Relaxed structures: In4AlP5

A uniaxial stress strained In4AlP5 along [0001]. Positive strain is tensile. Indices refer to the conventional cell of the ordered crystal (R3m). On the cubic axes of the simpler crystal in which Al and In aren't told apart, [0001] is of the type <111>. The atoms and the rest of the lattice relaxed, so that the only stress is the imposed one.

In4AlP5 (R3m), -2% uniaxial strain along [0001], relaxed in PBEsol (VASP):
{"group": "R3m", "cell": {"a": 4.118, "c": 49.224}, "sites": [["Al", "3a", 0, 0, 0.3997], ["In", "3a", 0, 0, 0.0021], ["In", "3a", 0, 0, 0.199], ["In", "3a", 0, 0, 0.6005], ["In", "3a", 0, 0, 0.7975], ["P", "3a", 0, 0, 0.0536], ["P", "3a", 0, 0, 0.2501], ["P", "3a", 0, 0, 0.4472], ["P", "3a", 0, 0, 0.6516], ["P", "3a", 0, 0, 0.8486]]}

In4AlP5 (R3m), -1% uniaxial strain along [0001], relaxed in PBEsol (VASP):
{"group": "R3m", "cell": {"a": 4.108, "c": 49.726}, "sites": [["Al", "3a", 0, 0, 0.3998], ["In", "3a", 0, 0, 0.0022], ["In", "3a", 0, 0, 0.1991], ["In", "3a", 0, 0, 0.6006], ["In", "3a", 0, 0, 0.7977], ["P", "3a", 0, 0, 0.0534], ["P", "3a", 0, 0, 0.25], ["P", "3a", 0, 0, 0.4471], ["P", "3a", 0, 0, 0.6515], ["P", "3a", 0, 0, 0.8485]]}

In4AlP5 (R3m), +1% uniaxial strain along [0001], relaxed in PBEsol (VASP):
{"group": "R3m", "cell": {"a": 4.089, "c": 50.731}, "sites": [["Al", "3a", 0, 0, 0.4001], ["In", "3a", 0, 0, 0.0025], ["In", "3a", 0, 0, 0.1994], ["In", "3a", 0, 0, 0.6009], ["In", "3a", 0, 0, 0.798], ["P", "3a", 0, 0, 0.0531], ["P", "3a", 0, 0, 0.2497], ["P", "3a", 0, 0, 0.4468], ["P", "3a", 0, 0, 0.6512], ["P", "3a", 0, 0, 0.8482]]}

In4AlP5 (R3m), +2% uniaxial strain along [0001], relaxed in PBEsol (VASP):
{"group": "R3m", "cell": {"a": 4.08, "c": 51.233}, "sites": [["Al", "3a", 0, 0, 0.4002], ["In", "3a", 0, 0, 0.0026], ["In", "3a", 0, 0, 0.1996], ["In", "3a", 0, 0, 0.601], ["In", "3a", 0, 0, 0.7981], ["P", "3a", 0, 0, 0.053], ["P", "3a", 0, 0, 0.2496], ["P", "3a", 0, 0, 0.4467], ["P", "3a", 0, 0, 0.6511], ["P", "3a", 0, 0, 0.8481]]}

In4AlP5 (R3m), +2% uniaxial strain along [0001], other dimensions held, relaxed in PBEsol (VASP):
{"group": "R3m", "cell": {"a": 4.098, "c": 51.233}, "sites": [["Al", "3a", 0, 0, 0.5998], ["In", "3a", 0, 0, 0.2019], ["In", "3a", 0, 0, 0.399], ["In", "3a", 0, 0, 0.8005], ["In", "3a", 0, 0, 0.9975], ["P", "3a", 0, 0, 0.1518], ["P", "3a", 0, 0, 0.3489], ["P", "3a", 0, 0, 0.5532], ["P", "3a", 0, 0, 0.7503], ["P", "3a", 0, 0, 0.947]]}
